Relaxed structures: Ti6FeIn2

In Ti6FeIn2, one Ti atom in 18 (13-fold site) was replaced by Zr, Hf or W. All runs used one cell of 27 atoms, in which the atoms and the lattice relaxed.

Ti6FeIn2 (P-62m), relaxed in r2SCAN:
{"group": "P-62m", "cell": {"a": 7.634, "c": 3.127}, "sites": [["Fe", "1a", 0, 0, 0], ["In", "2d", "1/3", "2/3", 0.5], ["Ti", "3f", 0, 0.3679, 0], ["Ti", "3g", 0, 0.7599, 0.5]]}

Ti6FeIn2 (P-62m), relaxed in PBEsol:
{"group": "P-62m", "cell": {"a": 7.574, "c": 3.099}, "sites": [["Fe", "1a", 0, 0, 0], ["In", "2d", "1/3", "2/3", 0.5], ["Ti", "3f", 0, 0.3652, 0], ["Ti", "3g", 0, 0.7589, 0.5]]}

Ti6FeIn2 (P-62m), relaxed in HSE06:
{"group": "P-62m", "cell": {"a": 7.65, "c": 3.088}, "sites": [["Fe", "1a", 0, 0, 0], ["In", "2d", "1/3", "2/3", 0.5], ["Ti", "3f", 0, 0.6319, 0], ["Ti", "3g", 0, 0.2386, 0.5]]}

Zr substituting for Ti (13-fold site) in Ti6FeIn2 (P-62m), 1 in 18, relaxed in r2SCAN:
{"group": "Amm2", "cell": {"a": 9.459, "b": 13.288, "c": 7.641}, "sites": [["Fe", "2a", 0, 0, 0.9957], ["Fe", "4c", 0.3354, 0, 0.999], ["In", "4e", 0.5, 0.1674, 0.4992], ["In", "8f", 0.1725, 0.1712, 0.5006], ["Ti", "2b", 0.5, 0, 0.7582], ["Ti", "4c", 0.1678, 0, 0.7591], ["Ti", "4c", 0.3353, 0, 0.3695], ["Ti", "4d", 0, 0.1836, 0.8132], ["Ti", "4e", 0.5, 0.1195, 0.1208], ["Ti", "8f", 0.1676, 0.1183, 0.1176], ["Ti", "8f", 0.3365, 0.1817, 0.817], ["Zr", "2a", 0, 0, 0.3839]]}

Zr substituting for Ti (13-fold site) in Ti6FeIn2 (P-62m), 1 in 18, relaxed in PBEsol:
{"group": "Amm2", "cell": {"a": 9.367, "b": 13.206, "c": 7.571}, "sites": [["Fe", "2a", 0, 0, 0.9957], ["Fe", "4c", 0.335, 0, 0.9998], ["In", "4e", 0.5, 0.1676, 0.4991], ["In", "8f", 0.1724, 0.1713, 0.5003], ["Ti", "2b", 0.5, 0, 0.7571], ["Ti", "4c", 0.1681, 0, 0.7574], ["Ti", "4c", 0.3355, 0, 0.3676], ["Ti", "4d", 0, 0.182, 0.8146], ["Ti", "4e", 0.5, 0.12, 0.1213], ["Ti", "8f", 0.1676, 0.1189, 0.1178], ["Ti", "8f", 0.3364, 0.1802, 0.8184], ["Zr", "2a", 0, 0, 0.3818]]}

Zr substituting for Ti (13-fold site) in Ti6FeIn2 (P-62m), 1 in 18, relaxed in HSE06:
{"group": "Amm2", "cell": {"a": 9.334, "b": 13.349, "c": 7.647}, "sites": [["Fe", "2a", 0, 0, 0.9978], ["Fe", "4c", 0.3347, 0, 0.0017], ["In", "4e", 0.5, 0.1666, 0.4989], ["In", "8f", 0.1722, 0.1708, 0.5002], ["Ti", "2b", 0.5, 0, 0.7614], ["Ti", "4c", 0.1675, 0, 0.761], ["Ti", "4c", 0.3349, 0, 0.3681], ["Ti", "4d", 0, 0.1835, 0.8131], ["Ti", "4e", 0.5, 0.1196, 0.1185], ["Ti", "8f", 0.1668, 0.1185, 0.1162], ["Ti", "8f", 0.3368, 0.1823, 0.817], ["Zr", "2a", 0, 0, 0.3847]]}

Hf substituting for Ti (13-fold site) in Ti6FeIn2 (P-62m), 1 in 18, relaxed in r2SCAN:
{"group": "Amm2", "cell": {"a": 9.438, "b": 13.297, "c": 7.629}, "sites": [["Fe", "2a", 0, 0, 0.0012], ["Fe", "4c", 0.3349, 0, 0.9991], ["Hf", "2a", 0, 0, 0.3792], ["In", "4e", 0.5, 0.1676, 0.4988], ["In", "8f", 0.1715, 0.1703, 0.5003], ["Ti", "2b", 0.5, 0, 0.7578], ["Ti", "4c", 0.166, 0, 0.7594], ["Ti", "4c", 0.335, 0, 0.37], ["Ti", "4d", 0, 0.1838, 0.8138], ["Ti", "4e", 0.5, 0.1194, 0.1201], ["Ti", "8f", 0.1679, 0.1191, 0.1178], ["Ti", "8f", 0.3356, 0.1817, 0.8167]]}

Hf substituting for Ti (13-fold site) in Ti6FeIn2 (P-62m), 1 in 18, relaxed in PBEsol:
{"group": "Amm2", "cell": {"a": 9.352, "b": 13.21, "c": 7.563}, "sites": [["Fe", "2a", 0, 0, 0.0009], ["Fe", "4c", 0.3347, 0, 0.9996], ["Hf", "2a", 0, 0, 0.3772], ["In", "4e", 0.5, 0.1677, 0.4987], ["In", "8f", 0.1715, 0.1705, 0.5002], ["Ti", "2b", 0.5, 0, 0.7567], ["Ti", "4c", 0.1664, 0, 0.758], ["Ti", "4c", 0.3351, 0, 0.3678], ["Ti", "4d", 0, 0.1822, 0.8153], ["Ti", "4e", 0.5, 0.12, 0.1206], ["Ti", "8f", 0.168, 0.1196, 0.1181], ["Ti", "8f", 0.3356, 0.1804, 0.818]]}

Hf substituting for Ti (13-fold site) in Ti6FeIn2 (P-62m), 1 in 18, relaxed in HSE06:
{"group": "Amm2", "cell": {"a": 9.318, "b": 13.348, "c": 7.644}, "sites": [["Fe", "2a", 0, 0, 0.0038], ["Fe", "4c", 0.3347, 0, 0.9996], ["Hf", "2a", 0, 0, 0.38], ["In", "4e", 0.5, 0.1678, 0.4984], ["In", "8f", 0.1718, 0.1702, 0.5002], ["Ti", "2b", 0.5, 0, 0.759], ["Ti", "4c", 0.1642, 0, 0.7615], ["Ti", "4c", 0.3367, 0, 0.37], ["Ti", "4d", 0, 0.1842, 0.8136], ["Ti", "4e", 0.5, 0.1186, 0.1187], ["Ti", "8f", 0.1677, 0.1191, 0.1167], ["Ti", "8f", 0.3353, 0.1817, 0.8166]]}

W substituting for Ti (13-fold site) in Ti6FeIn2 (P-62m), 1 in 18, relaxed in r2SCAN:
{"group": "Amm2", "cell": {"a": 9.346, "b": 13.141, "c": 7.657}, "sites": [["Fe", "2a", 0, 0, 0.9815], ["Fe", "4c", 0.3319, 0, 0.0019], ["In", "4e", 0.5, 0.1647, 0.5008], ["In", "8f", 0.1648, 0.1682, 0.5008], ["Ti", "2b", 0.5, 0, 0.7637], ["Ti", "4c", 0.1711, 0, 0.7551], ["Ti", "4c", 0.3259, 0, 0.369], ["Ti", "4d", 0, 0.1813, 0.8164], ["Ti", "4e", 0.5, 0.1203, 0.1218], ["Ti", "8f", 0.1632, 0.1184, 0.1247], ["Ti", "8f", 0.3351, 0.1856, 0.8152], ["W", "2a", 0, 0, 0.362]]}

W substituting for Ti (13-fold site) in Ti6FeIn2 (P-62m), 1 in 18, relaxed in PBEsol:
{"group": "Amm2", "cell": {"a": 9.269, "b": 13.036, "c": 7.599}, "sites": [["Fe", "2a", 0, 0, 0.9835], ["Fe", "4c", 0.3321, 0, 0.0002], ["In", "4e", 0.5, 0.1653, 0.5005], ["In", "8f", 0.1653, 0.1685, 0.5007], ["Ti", "2b", 0.5, 0, 0.7611], ["Ti", "4c", 0.1696, 0, 0.7537], ["Ti", "4c", 0.3266, 0, 0.3672], ["Ti", "4d", 0, 0.1804, 0.8172], ["Ti", "4e", 0.5, 0.1202, 0.123], ["Ti", "8f", 0.1637, 0.1189, 0.1254], ["Ti", "8f", 0.3349, 0.1836, 0.8165], ["W", "2a", 0, 0, 0.3615]]}

W substituting for Ti (13-fold site) in Ti6FeIn2 (P-62m), 1 in 18, relaxed in HSE06:
{"group": "Amm2", "cell": {"a": 9.265, "b": 13.243, "c": 7.605}, "sites": [["Fe", "2a", 0, 0, 0.9838], ["Fe", "4c", 0.3325, 0, 0.016], ["In", "4e", 0.5, 0.1615, 0.4998], ["In", "8f", 0.1663, 0.1676, 0.4999], ["Ti", "2b", 0.5, 0, 0.7716], ["Ti", "4c", 0.1735, 0, 0.7581], ["Ti", "4c", 0.3228, 0, 0.3647], ["Ti", "4d", 0, 0.1826, 0.8142], ["Ti", "4e", 0.5, 0.124, 0.1157], ["Ti", "8f", 0.1593, 0.1188, 0.1212], ["Ti", "8f", 0.3378, 0.1875, 0.8145], ["W", "2a", 0, 0, 0.3652]]}
